Monoclinic Hg2Pb2AsP2Sb from first principles

This crystal was built from Cd2Sn2As3Sb (C2) by replacing 66.7% of the As by P in an ordered pattern, then replacing Sn by Pb, then replacing Cd by Hg.

How was it computed?
r2SCAN: meta-GGA DFT (our DFT code), gave the structure
PBEsol: plane-wave DFT (our DFT code), relaxed for itself
PET-MAD-S 1.6: machine-learned potential, relaxed for itself
SCAN+rVV10: meta-GGA DFT (VASP), relaxed for itself

Computing times, on virtual CPUs of a shared AMD EPYC server
Method | k-points | One run
r2SCAN (our DFT code) | 7×7×7 | 4.1 min on 1 CPU
PBEsol (our DFT code) | 7×7×7 | 2.5 min on 1 CPU
r2SCAN+rVV10 (our DFT code) | 7×7×7 | 2.2 min on 1 CPU
SCAN+rVV10 (VASP) | 7×7×7 | not given
HSE03 (our DFT code) | 6×6×6 | 79 s on 8 CPUs
HSE06 (our DFT code) | 6×6×6 | 88 s on 8 CPUs
PET-MAD-S 1.6 | n/a | under 1 s on 1 CPU
One run is the wall time to compute the 8-atom cell from scratch, at fixed geometry with those k-points, plus any analysis of its bands, orbitals and charges, which differs between methods.

The formation energy's elemental references include orthorhombic P. SCAN+rVV10 is the meta-GGA SCAN with nonlocal correlation for dispersion forces. The density of states is a broadened average over interpolated bands, and can be 20% or more from the value at the Fermi level itself.

Where are the atoms?
Monoclinic, C2 (No. 5), with a = 13.957 Å, b = 6.160 Å, c = 6.226 Å, β = 116.4°
As 2b (0, 0.212, 1/2)
P 4c (0.2502, 0.236, 0.250)
Hg 4c (0.3552, 0.498, 0.118)
Pb 4c (0.1263, 0.477, 0.385)
Sb 2a (0, 0.768, 0)

What does the calculation predict?
Formation energy (eV/atom): r2SCAN gives 0.135, PBEsol gives 0.191, PET-MAD-S 1.6 gives 0.154, SCAN+rVV10 gives 0.163
Volume per atom (Å³): r2SCAN gives 29.97, PBEsol gives 29.38, PET-MAD-S 1.6 gives 29.84, SCAN+rVV10 gives 29.05
Bulk modulus (GPa): PBEsol gives 50, PET-MAD-S 1.6 gives 48
Density of states at E_F (states/eV per atom): r2SCAN gives 0.09, PBEsol gives 0.14, SCAN+rVV10 gives 0.12
Shear modulus (GPa): PBEsol gives 17, PET-MAD-S 1.6 gives 16
Debye temperature from elasticity (K): PBEsol gives 162, PET-MAD-S 1.6 gives 156

It has no band gap in r2SCAN. It has none in HSE03 or HSE06 either.

What is known of its stability?
At 0 K, r2SCAN finds no imaginary vibration at the zone centre. In r2SCAN it is unstable against its elements.